Relaxed structures: ZnSiN2

In strained ZnSiN2, one Zn atom in 7 was replaced by Cu, Ga or In. All runs used one cell of 28 atoms, in which the atoms and the lattice normal to the strained plane relaxed.

ZnSiN2 (R3m), under -1% of biaxial strain in the (0001) plane (on the ordered crystal's own axes), relaxed in PBE (VASP):
{"group": "R3m", "cell": {"a": 3.055, "c": 15.765}, "sites": [["N", "3a", 0, 0, 0.2153], ["N", "3a", 0, 0, 0.7358], ["Si", "3a", 0, 0, 0.1104], ["Zn", "3a", 0, 0, 0.6007]]}

Cu substituting for Zn in ZnSiN2 (R3m), under -1% of biaxial strain in the (0001) plane (on the ordered crystal's own axes), 1 in 7, spin-polarized, relaxed in PBE (VASP):
{"group": "R3", "cell": {"a": 8.082, "c": 15.784}, "sites": [["Cu", "3a", 0, 0, 0.7702], ["N", "3a", 0, 0, 0.3839], ["N", "3a", 0, 0, 0.9061], ["N", "9b", 0.048, 0.2384, 0.5702], ["N", "9b", 0.0499, 0.2397, 0.0502], ["N", "9b", 0.143, 0.7141, 0.9038], ["N", "9b", 0.1442, 0.7131, 0.3827], ["Si", "3a", 0, 0, 0.2784], ["Si", "9b", 0.0478, 0.2368, 0.9448], ["Si", "9b", 0.1437, 0.7143, 0.2775], ["Zn", "9b", 0.0503, 0.2411, 0.4353], ["Zn", "9b", 0.1436, 0.7171, 0.7686]]}

Ga substituting for Zn in ZnSiN2 (R3m), under -1% of biaxial strain in the (0001) plane (on the ordered crystal's own axes), 1 in 7, relaxed in PBE (VASP):
{"group": "R3", "cell": {"a": 8.082, "c": 15.717}, "sites": [["Ga", "3a", 0, 0, 0.7654], ["N", "3a", 0, 0, 0.3837], ["N", "3a", 0, 0, 0.8989], ["N", "9b", 0.0462, 0.2366, 0.571], ["N", "9b", 0.0472, 0.2373, 0.0493], ["N", "9b", 0.1411, 0.7122, 0.9047], ["N", "9b", 0.1462, 0.7133, 0.3851], ["Si", "3a", 0, 0, 0.278], ["Si", "9b", 0.0485, 0.2398, 0.9437], ["Si", "9b", 0.1426, 0.7133, 0.2776], ["Zn", "9b", 0.0449, 0.236, 0.4362], ["Zn", "9b", 0.1443, 0.7127, 0.7696]]}

In substituting for Zn in ZnSiN2 (R3m), under -1% of biaxial strain in the (0001) plane (on the ordered crystal's own axes), 1 in 7, relaxed in PBE (VASP):
{"group": "R3", "cell": {"a": 8.082, "c": 16.01}, "sites": [["In", "3a", 0, 0, 0.7717], ["N", "3a", 0, 0, 0.3812], ["N", "3a", 0, 0, 0.9094], ["N", "9b", 0.0444, 0.2392, 0.0505], ["N", "9b", 0.047, 0.2374, 0.5706], ["N", "9b", 0.1337, 0.7158, 0.38], ["N", "9b", 0.1437, 0.7155, 0.9034], ["Si", "3a", 0, 0, 0.2774], ["Si", "9b", 0.0478, 0.2416, 0.9468], ["Si", "9b", 0.1409, 0.714, 0.2758], ["Zn", "9b", 0.0449, 0.2328, 0.4362], ["Zn", "9b", 0.1442, 0.7095, 0.7695]]}
